Al2GaSb2As (I4mm)

Al2GaSb2As was built from In2GaP2As (I4mm; itself made from InP by substitution) by replacing In by Al, then replacing P by Sb.

How was it computed?
The geometry is from r2SCAN (VASP, 520 eV cutoff) under symmetry constraints. Values from PBEsol (VASP) and the machine-learned potential PET-OMAD-S follow a separate relaxation.

Computing times, on virtual CPUs of a shared Intel Xeon server
Method | k-points | One run
r2SCAN (VASP) | 10×10×10 | 4.3 min on 1 CPU
PBEsol (VASP) | 10×10×10 | 1.9 min on 1 CPU
LAK (VASP) | 10×10×10 | 7.1 min on 1 CPU
rMS-RPBEl (VASP) | 10×10×10 | 5.1 min on 1 CPU
HSE06 (VASP) | 8×8×8 | 10 min on 16 CPUs
PET-OMAD-S | n/a | under 1 s on 1 CPU
One run is the wall time to compute the 6-atom cell from scratch, at fixed geometry with those k-points, plus any analysis of its bands, orbitals and charges, which differs between methods. HSE06 (VASP) takes its exact exchange from every second k-point along each axis.

Optical values are for the mean permittivity over polarisations, from direct transitions, broadened by 0.1 eV or more, and lack excitons, local fields and phonons. They have a k-mesh of their own (18×18×18), which can leave them a few per cent off. Free electrons have Gaussian fillings of 0.2 eV here, and an assumed damping of 0.1 eV. In tests on known metals, the reflectance of orange or red light was typically 5 points off, but up to 30 in coloured ones such as copper and gold. In tests on known crystals, the index and extinction at 193 nm were typically 0.1 off, and at times 0.6. The density of states is a broadened average over interpolated bands, and can be 20% or more from the value at the Fermi level itself.

What does the calculation predict?
Formation energy (eV/atom): r2SCAN gives 0.000, PBEsol gives −0.012, PET-OMAD-S gives −0.012
Volume per atom (Å³): r2SCAN gives 21.98, PBEsol gives 21.61, PET-OMAD-S gives 21.53
Reflectance at 589 nm (%): r2SCAN gives 61.2, PBEsol gives 70.3
Refractive index at 589 nm: r2SCAN gives 4.35, PBEsol gives 3.83
Extinction coefficient at 193 nm: r2SCAN gives 2.49, PBEsol gives 2.44
Density of states at E_F (states/eV per atom): r2SCAN gives 0.48, PBEsol gives 0.50

It has no band gap in r2SCAN, and the states at the Fermi level are mainly Sb p and As p. It has none in HSE06 either.

What is known of its stability?
At 0 K, PET-OMAD-S finds it unstable, with imaginary vibration at the zone centre (down to 42i cm⁻¹).

Where are the atoms?
The crystal is tetragonal (I4mm). Its primitive cell in extended XYZ format, in Å:
6
Lattice="-2.7919 0 2.7919 2.7919 0 2.7919 -2.7919 8.4609 0" pbc="T T T"
Sb -2.792 2.766 2.792
Sb 0 5.593 2.792
Ga -2.792 5.882 2.792
As 0 0.041 2.792
Al 0 8.438 2.792
Al 0 2.662 2.792